Relaxed structures from a DFT study of interstitial W in Dy2O3 (Ia-3)

They can include metastable forms and reference structures, such as a clean host or a free molecule. Learned potentials proposed many of the starting structures, and made any amorphous part.

A periodic cell (Dy64O96W, charge +2, atomic moments summing to 1.8 μB), relaxed in r2SCAN:
161
Lattice="-10.5989 -10.5989 0 -10.5989 0 -10.5989 0 -10.5989 -10.5989" pbc="T T T"
O -12.151 -11.999 -19.985
O -14.712 -14.34 -19.767
O -17.264 -16.919 -19.702
Dy -13.582 -16.114 -18.551
W -13.249 -13.249 -18.548
Dy -12.915 -10.383 -18.545
Dy -16.119 -13.278 -18.232
Dy -10.573 -7.926 -18.193
O -14.485 -11.807 -17.515
O -17.309 -14.895 -17.361
O -9.233 -9.578 -17.394
O -16.953 -19.697 -17.275
O -14.846 -17.43 -17.26
O -11.785 -12.157 -17.329
O -14.346 -14.498 -17.111
O -19.711 -17.277 -16.935
O -12.07 -9.2 -16.907
Dy -13.231 -18.237 -15.867
Dy -15.901 -15.917 -15.892
Dy -18.574 -13.602 -15.87
Dy -10.594 -10.601 -15.883
Dy -7.953 -8.295 -15.902
Dy -13.249 -12.943 -15.744
O -14.415 -19.824 -14.854
O -17.381 -17.258 -14.879
O -9.107 -11.974 -14.863
O -14.406 -9.237 -14.887
O -12.091 -14.553 -14.828
O -11.632 -17.403 -14.522
O -16.923 -14.41 -14.537
O -14.886 -12.078 -14.525
O -9.583 -9.116 -14.54
O -11.643 -6.784 -14.512
O -14.523 -16.939 -14.409
O -19.823 -14.855 -14.401
O -9.219 -14.864 -14.395
O -11.962 -11.655 -14.388
O -6.686 -9.542 -14.408
Dy -15.909 -18.546 -13.595
Dy -10.576 -13.264 -13.572
Dy -8.299 -10.589 -13.252
Dy -2.994 -10.583 -13.268
Dy -12.9 -5.312 -13.252
Dy -18.204 -15.895 -13.25
Dy -12.904 -15.915 -13.229
Dy -13.597 -10.586 -13.246
Dy -10.589 -18.55 -12.902
Dy -15.901 -13.249 -12.903
Dy -5.322 -13.233 -12.925
Dy -10.604 -7.944 -12.902
O -11.974 -20.157 -12.088
O -9.213 -16.955 -12.089
O -14.524 -14.851 -12.103
O -17.273 -11.642 -12.096
O -6.679 -11.633 -12.102
O -11.977 -9.543 -12.106
O -9.244 -6.312 -12.073
O -11.636 -14.41 -11.965
O -20.174 -12.087 -11.961
O -9.564 -12.082 -11.98
O -14.854 -9.114 -11.986
O -4.266 -9.094 -11.975
O -6.359 -6.79 -11.983
O -11.611 -3.82 -11.972
O -17.396 -14.521 -11.659
O -14.398 -11.971 -11.656
O -3.807 -11.945 -11.669
O -9.11 -9.212 -11.655
O -12.083 -17.272 -11.643
O -6.791 -14.523 -11.635
O -12.091 -6.661 -11.61
Dy -13.249 -2.955 -10.753
Dy -10.596 -21.179 -10.605
Dy -7.945 -18.202 -10.595
Dy -15.897 -15.888 -10.605
Dy -10.594 -15.896 -10.594
Dy -13.244 -13.588 -10.599
Dy -18.522 -12.895 -10.627
Dy -7.98 -12.905 -10.622
Dy -15.888 -10.607 -10.601
Dy -10.61 -10.595 -10.601
Dy -5.314 -10.585 -10.609
Dy -13.25 -8.313 -10.612
Dy -2.668 -8.26 -10.63
Dy -7.954 -7.6 -10.605
Dy -10.584 -5.302 -10.593
O -12.1 -11.967 -9.555
O -17.385 -9.22 -9.562
O -6.806 -9.221 -9.56
O -14.427 -6.698 -9.59
O -3.813 -6.658 -9.563
O -9.1 -14.523 -9.549
O -9.079 -3.928 -9.542
O -6.386 -12.103 -9.251
O -9.544 -17.399 -9.222
O -14.852 -14.399 -9.232
O -16.937 -12.095 -9.233
O -11.648 -9.099 -9.226
O -1.052 -9.067 -9.238
O -9.56 -6.787 -9.22
O -11.967 -14.854 -9.104
O -9.24 -11.635 -9.114
O -14.529 -9.556 -9.106
O -3.946 -9.51 -9.105
O -6.677 -6.336 -9.115
O -9.188 -1.003 -9.136
O -12.012 -4.091 -8.982
Dy -10.605 -13.244 -8.288
Dy -15.924 -7.973 -8.304
Dy -5.318 -7.921 -8.293
Dy -10.378 -2.621 -8.265
Dy -18.182 -10.588 -7.951
Dy -7.634 -10.574 -7.966
Dy -2.988 -5.295 -7.954
Dy -8.315 -15.909 -7.947
Dy -12.91 -10.604 -7.944
Dy -8.264 -5.324 -7.932
Dy -10.58 -7.977 -7.606
Dy -5.293 -2.654 -7.61
O -14.53 -11.643 -6.794
O -9.222 -9.562 -6.784
O -11.953 -6.388 -6.794
O -1.369 -6.342 -6.792
O -6.658 -4.263 -6.784
O -9.56 -14.402 -6.665
O -11.645 -12.097 -6.666
O -6.338 -9.112 -6.679
O -4.25 -6.799 -6.673
O -9.512 -3.795 -6.647
O -6.819 -11.97 -6.356
O -12.086 -9.24 -6.335
O -9.093 -6.677 -6.338
O -3.799 -3.931 -6.344
O -6.798 -1.375 -6.349
Dy -13.253 -12.909 -5.3
Dy -10.601 -10.609 -5.293
Dy -5.315 -10.596 -5.305
Dy -7.944 -8.298 -5.293
Dy -2.648 -7.585 -5.286
Dy -10.584 -5.314 -5.289
Dy -5.288 -5.303 -5.298
Dy -0.01 -5.292 -5.297
Dy -7.918 -2.993 -5.276
Dy -5.304 -0.002 -5.304
O -9.101 -11.976 -4.239
O -6.788 -6.686 -4.243
O -1.5 -3.928 -4.243
O -9.539 -9.108 -3.915
O -6.334 -3.816 -3.918
O -4.263 -1.488 -3.933
O -11.973 -11.646 -3.796
O -6.654 -9.586 -3.826
O -3.921 -6.355 -3.793
Dy -10.596 -13.248 -2.996
Dy -5.294 -7.954 -2.996
Dy -8.293 -10.602 -2.649
Dy -7.599 -5.309 -2.647
O -3.937 -4.243 -1.511
O -6.315 -6.782 -1.358
O -9.116 -9.239 -1.02
Dy -5.304 -5.297 -0.015

A periodic cell (Dy64O96W), relaxed in r2SCAN:
161
Lattice="-10.5989 -10.5989 0 -10.5989 0 -10.5989 0 -10.5989 -10.5989" pbc="T T T"
Dy -15.879 -15.888 -21.182
Dy -10.609 -10.615 -21.178
O -12.069 -12.01 -20.052
O -14.753 -14.428 -19.786
O -17.265 -16.935 -19.697
Dy -12.946 -10.483 -18.567
Dy -13.551 -16.013 -18.529
W -13.245 -13.252 -18.544
Dy -16.014 -13.23 -18.245
Dy -10.595 -7.941 -18.203
O -17.308 -14.877 -17.379
O -14.487 -11.745 -17.368
O -9.232 -9.563 -17.398
O -16.951 -19.699 -17.271
O -14.85 -17.421 -17.253
O -11.742 -12.066 -17.308
O -14.431 -14.489 -17.041
O -19.712 -17.273 -16.943
O -12.08 -9.19 -16.919
Dy -13.239 -18.225 -15.878
Dy -15.891 -15.885 -15.917
Dy -10.601 -15.896 -15.9
Dy -18.556 -13.594 -15.894
Dy -15.883 -10.619 -15.908
Dy -10.618 -10.607 -15.912
Dy -7.958 -8.29 -15.903
Dy -13.23 -12.946 -15.785
O -14.416 -19.822 -14.86
O -17.39 -17.259 -14.873
O -9.104 -11.975 -14.861
O -14.398 -9.232 -14.861
O -12.079 -14.555 -14.796
O -11.638 -17.406 -14.516
O -16.935 -14.399 -14.531
O -14.876 -12.081 -14.489
O -9.574 -9.107 -14.538
O -11.644 -6.785 -14.524
O -14.522 -16.936 -14.403
O -19.824 -14.853 -14.412
O -9.217 -14.86 -14.39
O -11.953 -11.648 -14.376
O -6.683 -9.545 -14.409
Dy -15.908 -18.539 -13.601
Dy -10.578 -13.258 -13.571
Dy -18.207 -15.893 -13.258
Dy -8.302 -10.589 -13.258
Dy -2.995 -10.582 -13.269
Dy -12.904 -5.303 -13.256
Dy -12.902 -15.917 -13.226
Dy -13.593 -10.595 -13.24
Dy -10.588 -18.558 -12.896
Dy -15.902 -13.248 -12.896
Dy -5.318 -13.24 -12.924
Dy -10.604 -7.94 -12.907
O -11.974 -20.161 -12.094
O -9.215 -16.953 -12.087
O -14.522 -14.852 -12.094
O -17.272 -11.644 -12.084
O -6.682 -11.638 -12.106
O -11.972 -9.546 -12.097
O -9.239 -6.325 -12.09
O -11.633 -14.407 -11.954
O -20.161 -12.099 -11.965
O -9.562 -12.081 -11.975
O -14.853 -9.113 -11.972
O -4.261 -9.092 -11.981
O -6.353 -6.788 -11.982
O -11.62 -3.819 -12.008
O -17.398 -14.525 -11.652
O -3.819 -11.942 -11.7
O -9.11 -9.215 -11.652
O -12.08 -17.275 -11.636
O -6.795 -14.523 -11.635
O -14.398 -11.972 -11.635
O -12.099 -6.667 -11.635
Dy -13.267 -2.952 -10.715
Dy -7.94 -18.208 -10.594
Dy -15.901 -15.891 -10.606
Dy -10.591 -15.901 -10.591
Dy -13.245 -13.592 -10.595
Dy -18.54 -12.904 -10.603
Dy -7.97 -12.903 -10.616
Dy -15.891 -10.606 -10.592
Dy -10.607 -10.592 -10.601
Dy -5.296 -10.603 -10.595
Dy -13.249 -8.301 -10.602
Dy -2.659 -8.273 -10.618
Dy -7.958 -7.597 -10.609
Dy -10.613 -5.281 -10.591
O -9.104 -14.522 -9.552
O -12.098 -11.969 -9.555
O -17.384 -9.225 -9.553
O -6.807 -9.217 -9.56
O -14.417 -6.709 -9.576
O -3.807 -6.655 -9.565
O -9.077 -3.945 -9.55
O -6.401 -12.08 -9.255
O -9.545 -17.398 -9.225
O -14.855 -14.399 -9.229
O -16.935 -12.099 -9.225
O -11.645 -9.104 -9.222
O -1.048 -9.076 -9.244
O -9.562 -6.795 -9.223
O -11.969 -14.855 -9.099
O -9.243 -11.633 -9.107
O -14.525 -9.563 -9.098
O -3.956 -9.497 -9.118
O -6.675 -6.337 -9.116
O -12.009 -4.156 -9.131
O -9.19 -1.022 -9.117
Dy -10.602 -13.245 -8.291
Dy -15.902 -7.957 -8.293
Dy -5.317 -7.928 -8.295
Dy -10.485 -2.668 -8.252
Dy -7.625 -10.579 -7.958
Dy -2.993 -5.297 -7.952
Dy -8.301 -15.902 -7.948
Dy -18.196 -10.596 -7.95
Dy -12.906 -10.602 -7.945
Dy -8.272 -5.32 -7.939
Dy -10.581 -7.971 -7.603
Dy -5.296 -2.654 -7.606
O -14.528 -11.643 -6.798
O -9.223 -9.562 -6.781
O -11.943 -6.401 -6.78
O -1.373 -6.336 -6.799
O -6.655 -4.266 -6.79
O -9.562 -14.399 -6.672
O -11.642 -12.099 -6.669
O -6.336 -9.104 -6.674
O -4.253 -6.795 -6.676
O -9.498 -3.819 -6.643
O -6.822 -11.954 -6.347
O -12.09 -9.244 -6.332
O -9.091 -6.682 -6.338
O -3.8 -3.929 -6.343
O -6.795 -1.377 -6.345
Dy -10.605 -15.892 -5.306
Dy -13.252 -12.906 -5.302
Dy -15.905 -10.596 -5.307
Dy -10.596 -10.607 -5.292
Dy -7.94 -8.302 -5.288
Dy -2.649 -7.597 -5.295
Dy -5.291 -5.307 -5.296
Dy -7.928 -2.996 -5.281
O -1.5 -3.926 -4.263
O -9.099 -11.973 -4.246
O -6.788 -6.684 -4.245
O -9.545 -9.111 -3.915
O -6.336 -3.818 -3.922
O -4.266 -1.492 -3.944
O -11.975 -11.645 -3.804
O -6.659 -9.575 -3.809
O -3.926 -6.353 -3.8
Dy -10.596 -13.25 -3.001
Dy -5.294 -7.959 -2.99
Dy -8.29 -10.604 -2.64
Dy -7.597 -5.31 -2.64
O -3.945 -4.252 -1.522
O -6.323 -6.79 -1.359
O -9.108 -9.24 -1.024

A periodic cell (Dy64O96W, charge +6), relaxed in r2SCAN:
161
Lattice="-10.5989 -10.5989 0 -10.5989 0 -10.5989 0 -10.5989 -10.5989" pbc="T T T"
O -12.5 -12.058 -19.868
O -17.25 -16.895 -19.732
O -14.568 -13.997 -19.739
W -13.248 -13.248 -18.548
Dy -10.554 -7.921 -18.178
O -14.439 -11.929 -17.8
O -17.246 -14.929 -17.382
O -11.929 -12.501 -17.357
O -9.247 -9.603 -17.365
O -16.953 -19.675 -17.287
O -14.822 -17.387 -17.272
O -13.998 -14.44 -17.229
O -19.701 -17.293 -16.938
O -12.083 -9.251 -16.868
Dy -18.576 -13.619 -15.854
Dy -7.938 -8.304 -15.899
Dy -13.218 -18.258 -15.847
Dy -15.963 -16.005 -15.833
Dy -10.533 -10.534 -15.793
Dy -13.254 -12.986 -15.52
O -14.416 -19.817 -14.862
O -17.385 -17.273 -14.872
O -14.433 -9.247 -14.902
O -12.105 -14.575 -14.78
O -9.109 -11.968 -14.848
O -14.93 -12.083 -14.551
O -11.637 -17.397 -14.527
O -16.894 -14.433 -14.547
O -9.572 -9.112 -14.524
O -11.639 -6.796 -14.504
O -14.528 -16.95 -14.409
O -19.803 -14.859 -14.402
O -9.227 -14.86 -14.4
O -11.973 -11.675 -14.41
O -6.682 -9.543 -14.406
Dy -15.907 -18.569 -13.576
Dy -10.548 -13.279 -13.539
Dy -2.976 -10.566 -13.31
Dy -12.878 -5.344 -13.277
Dy -18.193 -15.898 -13.238
Dy -12.922 -15.932 -13.188
Dy -13.619 -10.555 -13.221
Dy -8.276 -10.59 -13.229
Dy -5.35 -13.218 -12.958
Dy -10.59 -18.528 -12.922
Dy -15.919 -13.253 -12.881
Dy -10.599 -7.961 -12.894
O -11.969 -20.146 -12.088
O -9.216 -16.954 -12.092
O -14.534 -14.841 -12.107
O -17.293 -11.639 -12.096
O -6.671 -11.638 -12.098
O -11.987 -9.544 -12.122
O -9.224 -6.326 -12.086
O -11.634 -14.418 -11.954
O -20.202 -12.065 -11.951
O -9.562 -12.081 -11.98
O -14.859 -9.102 -11.994
O -4.261 -9.101 -11.971
O -6.355 -6.793 -11.982
O -11.568 -3.816 -11.947
O -17.422 -14.51 -11.654
O -6.789 -14.529 -11.65
O -14.413 -11.96 -11.672
O -3.793 -11.923 -11.718
O -9.106 -9.216 -11.655
O -12.081 -17.279 -11.636
O -12.065 -6.651 -11.595
Dy -2.68 -8.239 -10.651
Dy -10.492 -5.365 -10.664
Dy -7.961 -18.193 -10.599
Dy -15.893 -15.883 -10.597
Dy -10.601 -15.893 -10.583
Dy -13.24 -13.576 -10.592
Dy -18.52 -12.878 -10.643
Dy -8.01 -12.922 -10.632
Dy -15.899 -10.598 -10.6
Dy -10.614 -10.601 -10.595
Dy -5.331 -10.567 -10.631
Dy -13.244 -8.317 -10.62
Dy -7.929 -7.622 -10.609
O -12.101 -11.96 -9.551
O -17.395 -9.205 -9.559
O -6.798 -9.227 -9.56
O -3.819 -6.655 -9.564
O -14.415 -6.647 -9.63
O -9.091 -14.534 -9.541
O -9.111 -3.926 -9.524
O -6.418 -12.105 -9.275
O -9.544 -17.421 -9.211
O -14.85 -14.396 -9.238
O -16.971 -12.085 -9.238
O -11.657 -9.092 -9.235
O -1.076 -9.11 -9.226
O -9.547 -6.789 -9.23
O -11.96 -14.85 -9.097
O -9.243 -11.634 -9.119
O -14.537 -9.526 -9.113
O -3.976 -9.48 -9.093
O -6.68 -6.336 -9.117
O -9.251 -0.969 -9.116
O -12.058 -3.969 -8.698
Dy -10.605 -13.241 -8.277
Dy -15.943 -7.978 -8.32
Dy -5.333 -7.888 -8.276
Dy -10.22 -2.645 -8.212
Dy -8.317 -15.919 -7.954
Dy -7.659 -10.548 -7.98
Dy -13.511 -5.678 -7.954
Dy -2.977 -5.293 -7.957
Dy -18.18 -10.578 -7.945
Dy -12.921 -10.605 -7.942
Dy -2.387 -10.221 -7.945
Dy -8.239 -5.351 -7.919
Dy -5.678 -13.253 -7.687
Dy -10.566 -8.01 -7.623
Dy -5.293 -2.658 -7.622
O -14.537 -11.647 -6.802
O -9.218 -9.562 -6.782
O -11.923 -6.418 -6.806
O -1.361 -6.372 -6.786
O -6.655 -4.265 -6.78
O -9.526 -14.413 -6.661
O -11.647 -12.102 -6.661
O -6.351 -9.109 -6.669
O -4.241 -6.807 -6.664
O -9.48 -3.794 -6.624
O -6.788 -11.973 -6.375
O -6.807 -1.364 -6.358
O -12.079 -9.244 -6.335
O -9.1 -6.671 -6.339
O -3.797 -3.938 -6.348
Dy -13.257 -12.921 -5.307
Dy -15.896 -10.604 -5.316
Dy -10.604 -10.615 -5.302
Dy -7.97 -8.276 -5.29
Dy -2.654 -7.581 -5.278
Dy -10.567 -5.332 -5.268
Dy -5.284 -5.298 -5.304
Dy 0.001 -5.3 -5.299
Dy -7.888 -2.976 -5.267
Dy -5.406 -10.533 -5.235
O -9.076 -11.987 -4.245
O -6.792 -6.682 -4.244
O -1.486 -3.938 -4.227
O -9.543 -9.106 -3.917
O -6.336 -3.817 -3.919
O -4.265 -1.481 -3.944
O -11.963 -11.657 -3.792
O -6.674 -9.572 -3.813
O -3.911 -6.354 -3.777
Dy -10.578 -13.245 -3.018
Dy -5.299 -7.938 -3.005
Dy -8.304 -10.599 -2.661
Dy -7.622 -5.309 -2.67
O -3.926 -4.224 -1.488
O -6.326 -6.787 -1.375
O -9.112 -9.225 -1.027
Dy -2.645 -2.913 -0.379
Dy -10.535 -10.492 -0.066
Dy -5.365 -5.364 -0.106

A periodic cell (Dy64O96W, charge +1, atomic moments summing to 0.8 μB), relaxed in r2SCAN:
161
Lattice="-10.5989 -10.5989 0 -10.5989 0 -10.5989 0 -10.5989 -10.5989" pbc="T T T"
O -12.131 -12.002 -20.029
O -14.73 -14.366 -19.795
O -17.264 -16.925 -19.701
Dy -13.567 -16.056 -18.556
W -13.249 -13.249 -18.548
Dy -12.93 -10.441 -18.54
Dy -16.055 -13.257 -18.23
Dy -10.585 -7.935 -18.198
O -17.298 -14.889 -17.367
O -14.495 -11.767 -17.431
O -9.233 -9.573 -17.396
O -16.955 -19.698 -17.275
O -14.849 -17.423 -17.26
O -11.767 -12.131 -17.302
O -14.366 -14.495 -17.067
O -19.709 -17.277 -16.941
O -12.068 -9.199 -16.908
Dy -13.236 -18.227 -15.879
Dy -15.889 -15.902 -15.903
Dy -18.562 -13.598 -15.885
Dy -10.603 -10.608 -15.895
Dy -7.956 -8.294 -15.9
Dy -13.257 -12.93 -15.741
O -14.413 -19.821 -14.86
O -17.381 -17.257 -14.881
O -9.106 -11.978 -14.86
O -14.401 -9.233 -14.872
O -12.088 -14.551 -14.819
O -11.636 -17.406 -14.517
O -16.925 -14.401 -14.532
O -14.889 -12.068 -14.499
O -9.581 -9.116 -14.539
O -11.642 -6.788 -14.519
O -14.519 -16.937 -14.406
O -19.819 -14.855 -14.409
O -9.218 -14.861 -14.39
O -11.96 -11.648 -14.374
O -6.684 -9.546 -14.409
Dy -15.909 -18.542 -13.602
Dy -10.579 -13.261 -13.57
Dy -18.203 -15.897 -13.256
Dy -8.302 -10.588 -13.255
Dy -2.997 -10.583 -13.27
Dy -12.899 -5.313 -13.262
Dy -12.901 -15.914 -13.227
Dy -13.598 -10.585 -13.235
Dy -10.588 -18.555 -12.896
Dy -15.904 -13.246 -12.893
Dy -5.319 -13.236 -12.928
Dy -10.6 -7.942 -12.903
O -11.978 -20.159 -12.091
O -9.215 -16.952 -12.088
O -14.523 -14.851 -12.099
O -17.277 -11.642 -12.088
O -6.68 -11.636 -12.107
O -11.976 -9.542 -12.098
O -9.24 -6.317 -12.081
O -11.633 -14.41 -11.959
O -20.171 -12.096 -11.965
O -9.56 -12.084 -11.976
O -14.855 -9.11 -11.978
O -4.262 -9.091 -11.98
O -6.353 -6.789 -11.983
O -11.609 -3.83 -11.998
O -17.398 -14.522 -11.656
O -3.811 -11.947 -11.678
O -9.109 -9.215 -11.652
O -12.084 -17.275 -11.638
O -6.792 -14.519 -11.637
O -14.401 -11.969 -11.639
O -12.096 -6.666 -11.626
Dy -13.241 -2.968 -10.756
Dy -7.942 -18.203 -10.598
Dy -15.899 -15.89 -10.604
Dy -10.594 -15.9 -10.59
Dy -13.243 -13.589 -10.598
Dy -18.534 -12.899 -10.613
Dy -7.971 -12.901 -10.614
Dy -15.894 -10.603 -10.595
Dy -10.608 -10.594 -10.6
Dy -5.313 -10.586 -10.612
Dy -0.009 -10.595 -10.594
Dy -13.251 -8.304 -10.605
Dy -2.662 -8.27 -10.619
Dy -7.956 -7.596 -10.61
Dy -10.596 -5.295 -10.59
O -9.1 -14.523 -9.551
O -12.098 -11.967 -9.553
O -17.387 -9.22 -9.556
O -6.808 -9.218 -9.562
O -14.429 -6.699 -9.59
O -3.811 -6.659 -9.565
O -9.075 -3.938 -9.549
O -6.378 -12.088 -9.252
O -9.542 -17.398 -9.222
O -14.852 -14.399 -9.23
O -16.939 -12.096 -9.229
O -11.646 -9.1 -9.223
O -1.05 -9.075 -9.238
O -9.56 -6.792 -9.22
O -11.967 -14.852 -9.1
O -9.239 -11.633 -9.111
O -14.528 -9.559 -9.102
O -3.952 -9.52 -9.11
O -6.676 -6.338 -9.114
O -12.002 -4.131 -9.066
O -9.199 -1.01 -9.13
Dy -10.599 -13.243 -8.29
Dy -15.912 -7.963 -8.299
Dy -5.315 -7.928 -8.297
Dy -10.442 -2.642 -8.267
Dy -18.193 -10.593 -7.952
Dy -7.628 -10.579 -7.962
Dy -2.99 -5.299 -7.954
Dy -8.304 -15.904 -7.947
Dy -12.908 -10.599 -7.944
Dy -8.27 -5.319 -7.937
Dy -10.583 -7.971 -7.602
Dy -5.299 -2.655 -7.609
O -14.53 -11.645 -6.799
O -9.222 -9.56 -6.785
O -11.947 -6.379 -6.788
O -1.37 -6.34 -6.797
O -6.659 -4.265 -6.788
O -9.559 -14.401 -6.67
O -11.645 -12.098 -6.668
O -6.338 -9.106 -6.679
O -4.252 -6.799 -6.675
O -9.52 -3.811 -6.647
O -6.824 -11.96 -6.349
O -12.087 -9.239 -6.334
O -9.091 -6.681 -6.337
O -3.8 -3.931 -6.346
O -6.799 -1.376 -6.347
Dy -10.603 -15.894 -5.304
Dy -13.254 -12.908 -5.3
Dy -15.903 -10.598 -5.309
Dy -10.598 -10.608 -5.294
Dy -5.303 -10.603 -5.309
Dy -7.943 -8.302 -5.288
Dy -2.647 -7.594 -5.293
Dy -10.586 -5.313 -5.286
Dy -5.291 -5.305 -5.298
Dy -7.928 -2.997 -5.284
O -1.497 -3.929 -4.259
O -9.099 -11.976 -4.242
O -6.789 -6.684 -4.246
O -9.546 -9.11 -3.915
O -6.338 -3.815 -3.923
O -4.265 -1.489 -3.94
O -11.974 -11.646 -3.8
O -6.658 -9.581 -3.817
O -3.923 -6.357 -3.8
Dy -10.593 -13.251 -3.005
Dy -5.298 -7.956 -2.995
Dy -8.294 -10.6 -2.643
Dy -7.596 -5.31 -2.643
O -3.939 -4.25 -1.524
O -6.317 -6.782 -1.359
O -9.116 -9.24 -1.018
Dy -5.295 -5.29 -0.003

A periodic cell (Dy64O96W, charge +3, atomic moments summing to 2.8 μB), relaxed in r2SCAN:
161
Lattice="-10.5989 -10.5989 0 -10.5989 0 -10.5989 0 -10.5989 -10.5989" pbc="T T T"
O -12.228 -12.025 -19.961
O -14.662 -14.27 -19.772
O -17.258 -16.91 -19.711
Dy -13.563 -16.14 -18.56
W -13.249 -13.249 -18.548
Dy -12.934 -10.358 -18.536
Dy -16.14 -13.261 -18.233
Dy -10.569 -7.927 -18.192
O -14.473 -11.836 -17.527
O -17.286 -14.896 -17.37
O -9.239 -9.588 -17.385
O -16.956 -19.693 -17.277
O -14.839 -17.414 -17.267
O -11.836 -12.228 -17.324
O -14.27 -14.472 -17.135
O -19.707 -17.281 -16.938
O -12.071 -9.211 -16.9
Dy -13.228 -18.237 -15.865
Dy -15.908 -15.933 -15.881
Dy -18.57 -13.605 -15.868
Dy -10.582 -10.59 -15.864
Dy -7.949 -8.296 -15.903
Dy -13.261 -12.934 -15.657
O -14.416 -19.819 -14.859
O -17.376 -17.257 -14.883
O -9.111 -11.973 -14.858
O -14.412 -9.239 -14.887
O -12.103 -14.55 -14.812
O -11.634 -17.401 -14.524
O -16.91 -14.412 -14.538
O -14.897 -12.071 -14.511
O -9.584 -9.121 -14.54
O -11.639 -6.79 -14.516
O -14.524 -16.939 -14.411
O -19.815 -14.858 -14.407
O -9.224 -14.864 -14.395
O -11.968 -11.658 -14.383
O -6.686 -9.54 -14.408
Dy -15.908 -18.55 -13.592
Dy -10.567 -13.269 -13.559
Dy -2.99 -10.576 -13.281
Dy -12.893 -5.33 -13.271
Dy -18.201 -15.894 -13.249
Dy -12.908 -15.921 -13.216
Dy -13.605 -10.569 -13.226
Dy -8.293 -10.59 -13.246
Dy -10.59 -18.546 -12.905
Dy -15.909 -13.248 -12.886
Dy -5.332 -13.228 -12.938
Dy -10.604 -7.949 -12.902
O -11.974 -20.157 -12.086
O -9.212 -16.958 -12.088
O -14.526 -14.848 -12.102
O -17.281 -11.639 -12.09
O -6.674 -11.634 -12.102
O -11.978 -9.541 -12.104
O -9.24 -6.315 -12.077
O -11.636 -14.414 -11.96
O -20.187 -12.086 -11.959
O -9.56 -12.081 -11.978
O -14.858 -9.108 -11.981
O -4.265 -9.096 -11.973
O -6.359 -6.789 -11.985
O -11.601 -3.828 -11.986
O -17.404 -14.519 -11.656
O -14.403 -11.966 -11.65
O -3.796 -11.947 -11.685
O -9.109 -9.212 -11.658
O -12.082 -17.277 -11.638
O -6.788 -14.524 -11.639
O -12.086 -6.66 -11.61
Dy -13.236 -2.965 -10.84
Dy -10.59 -21.163 -10.616
Dy -7.949 -18.201 -10.594
Dy -15.896 -15.889 -10.602
Dy -10.595 -15.896 -10.589
Dy -13.244 -13.586 -10.593
Dy -18.526 -12.892 -10.629
Dy -7.982 -12.908 -10.622
Dy -15.893 -10.605 -10.593
Dy -10.609 -10.595 -10.596
Dy -5.315 -10.584 -10.614
Dy -13.249 -8.311 -10.61
Dy -2.67 -8.26 -10.631
Dy -7.947 -7.606 -10.608
Dy -10.564 -5.317 -10.608
O -12.097 -11.965 -9.554
O -17.389 -9.216 -9.559
O -6.802 -9.224 -9.564
O -14.427 -6.687 -9.597
O -3.815 -6.661 -9.562
O -9.096 -14.526 -9.548
O -9.083 -3.93 -9.539
O -6.386 -12.103 -9.251
O -9.541 -17.404 -9.219
O -14.854 -14.4 -9.233
O -16.95 -12.094 -9.232
O -11.649 -9.096 -9.226
O -1.06 -9.083 -9.23
O -9.559 -6.787 -9.225
O -11.965 -14.854 -9.101
O -9.237 -11.636 -9.115
O -14.531 -9.548 -9.104
O -3.952 -9.513 -9.095
O -6.678 -6.339 -9.116
O -9.212 -1.002 -9.127
O -12.025 -4.063 -8.97
Dy -10.604 -13.244 -8.286
Dy -15.929 -7.971 -8.305
Dy -5.323 -7.917 -8.289
Dy -10.358 -2.638 -8.264
Dy -7.639 -10.566 -7.969
Dy -2.987 -5.295 -7.954
Dy -8.311 -15.909 -7.949
Dy -18.186 -10.588 -7.949
Dy -12.912 -10.604 -7.944
Dy -8.26 -5.332 -7.929
Dy -10.576 -7.981 -7.609
Dy -5.295 -2.655 -7.612
O -14.532 -11.644 -6.798
O -9.22 -9.56 -6.782
O -11.947 -6.386 -6.803
O -1.367 -6.351 -6.795
O -6.661 -4.263 -6.783
O -9.547 -14.403 -6.666
O -11.644 -12.097 -6.665
O -6.34 -9.111 -6.673
O -4.25 -6.802 -6.672
O -9.513 -3.795 -6.647
O -6.815 -11.968 -6.359
O -12.084 -9.237 -6.336
O -9.096 -6.674 -6.334
O -3.802 -3.933 -6.344
O -6.802 -1.373 -6.35
Dy -10.605 -15.893 -5.305
Dy -13.254 -12.912 -5.305
Dy -15.902 -10.601 -5.309
Dy -10.602 -10.608 -5.295
Dy -5.334 -10.582 -5.29
Dy -7.951 -8.293 -5.29
Dy -2.65 -7.587 -5.288
Dy -10.584 -5.315 -5.284
Dy -5.29 -5.303 -5.302
Dy -7.917 -2.99 -5.276
O -9.094 -11.978 -4.242
O -6.79 -6.686 -4.24
O -1.495 -3.932 -4.248
O -9.54 -9.109 -3.913
O -6.339 -3.817 -3.92
O -4.263 -1.485 -3.938
O -11.971 -11.649 -3.796
O -6.658 -9.584 -3.821
O -3.92 -6.357 -3.794
Dy -10.588 -13.249 -3.012
Dy -5.295 -7.949 -2.996
Dy -7.606 -5.309 -2.652
Dy -8.296 -10.604 -2.65
O -3.931 -4.24 -1.516
O -6.315 -6.778 -1.359
O -9.121 -9.24 -1.015
Dy -5.317 -5.309 -0.034
